Computed properties of Mg2Cd6S3Se5 (Cm)

The starting structure is that of CdSe (P6_3mc), with 1/4 of the Cd replaced by Mg and 3/8 of the Se replaced by S in one ordered arrangement.

Method
Structure relaxed by r2SCAN in the program VASP. Relaxed separately: PBE (VASP) and the machine-learned potential MACE-MPA-0.

Computing times, on virtual CPUs of a shared server
Method | k-points | One run
r2SCAN (VASP) | 6×3×6 | not given
r2SCAN (GPAW) | 6×3×6 | 42 min on 8 CPUs
PBE (VASP) | 6×3×6 | not given
MACE-MPA-0 | n/a | under 1 s on 1 CPU
One run is the wall time to compute the 16-atom cell from scratch, at fixed geometry with those k-points, plus any analysis of its bands, orbitals and charges, which differs between methods.

The formation energy's elemental references include the S8 molecule.

Structure
The crystal is monoclinic (Cm). Its primitive cell in POSCAR format:
Mg2Cd6S3Se5
1.0
-4.2458 0 0
0 1.8948 7.1057
2.1229 12.3635 -7.1045
Mg S Se Cd
2 3 5 6
Direct
0.6285 0.9635 0.257
0.1289 0.4605 0.2578
0.7171 0.0529 0.4342
0.2178 0.5487 0.4356
0.8407 0.5085 0.6814
0.1004 0.7666 0.2008
0.5991 0.2663 0.1983
0.4682 0.7996 0.9363
0.9686 0.3035 0.9371
0.3403 0.0059 0.6807
0.2441 0.9108 0.4882
0.7477 0.4145 0.4953
0.3715 0.6963 0.743
0.0041 0.6713 0.0082
0.8722 0.2143 0.7443
0.5025 0.1685 0.0051

Properties
Method | Band gap (eV) | Formation energy (eV/atom) | Volume per atom (Å³) | Bulk modulus (GPa)
r2SCAN | 1.48 | −0.953 | 26.88 | n/a
PBE | 0.92 | −0.789 | 27.64 | n/a
MACE-MPA-0 | n/a | −0.803 | 27.99 | 43

In r2SCAN the gap is direct; the valence edge is mainly Se p; the conduction edge is mainly Cd s and S s.

Stability
At 0 K, MACE-MPA-0 finds no imaginary vibration in a supercell of 32 atoms.